Tetragonal Cd4BeSeTe4 from first principles

Cd4BeSeTe4 was derived from Cd4ZnSeTe4 (I-4m2; itself made from CdTe by substitution) by replacing Zn by Be.

We optimised the atoms and lattice with plane-wave HSE06, keeping the symmetry. For comparison we relaxed it with r2SCAN, r2SCAN+rVV10+SOC and the machine-learned potential PET-OMAD-S.

Computing times, on virtual CPUs of a shared AMD EPYC server
Method | k-points | One run
HSE06 | 4×4×4 | 77 s on 4 CPUs
r2SCAN | 6×6×6 | 1.8 min on 1 CPU
r2SCAN+rVV10+SOC | 6×6×6 | 96 s on 4 CPUs
PET-OMAD-S | n/a | under 1 s on 1 CPU
One run is the wall time to compute the 10-atom cell from scratch, at fixed geometry with those k-points, plus any analysis of its bands, orbitals and charges, which differs between methods. Semilocal runs correct the energies, forces and stresses of HSE06 for a coarse k-mesh, and a single run's time leaves them out.

The HSE06 k-mesh is coarse, which can put its gap about 0.05 eV off.

The crystal is tetragonal, I-4m2 (No. 119), with a = 4.412 Å, c = 32.047 Å. Its sites are Be 2a (0, 0, 0); Se 2d (1/2, 0, 1/4); Cd 4e (0, 0, 0.4058), 4e (0, 0, 0.2027); Te 4f (1/2, 0, 0.0393), 4f (0, 1/2, 0.1485). Be has 4 Te at 2.54 Å.

At 0 K, HSE06 finds no imaginary vibration at the zone centre.

Band gap (eV): HSE06 gives 1.62, r2SCAN gives 1.26, r2SCAN+rVV10+SOC gives 1.02
Formation energy (eV/atom): HSE06 gives −0.569, r2SCAN gives −0.545, r2SCAN+rVV10+SOC gives −0.497, PET-OMAD-S gives −0.375
Volume per atom (Å³): HSE06 gives 31.19, r2SCAN gives 31.22, r2SCAN+rVV10+SOC gives 30.69, PET-OMAD-S gives 30.35
Bulk modulus (GPa): PET-OMAD-S gives 45
Harmonic-mean electron mass (m_e): r2SCAN gives 0.122
Harmonic-mean hole mass (m_e): r2SCAN gives 0.25
Shear modulus (GPa): PET-OMAD-S gives 17
Debye temperature from elasticity (K): PET-OMAD-S gives 182
Highest TO phonon at Γ (cm⁻¹): HSE06 gives 431, r2SCAN gives 422, PET-OMAD-S gives 434

In HSE06 the gap is direct.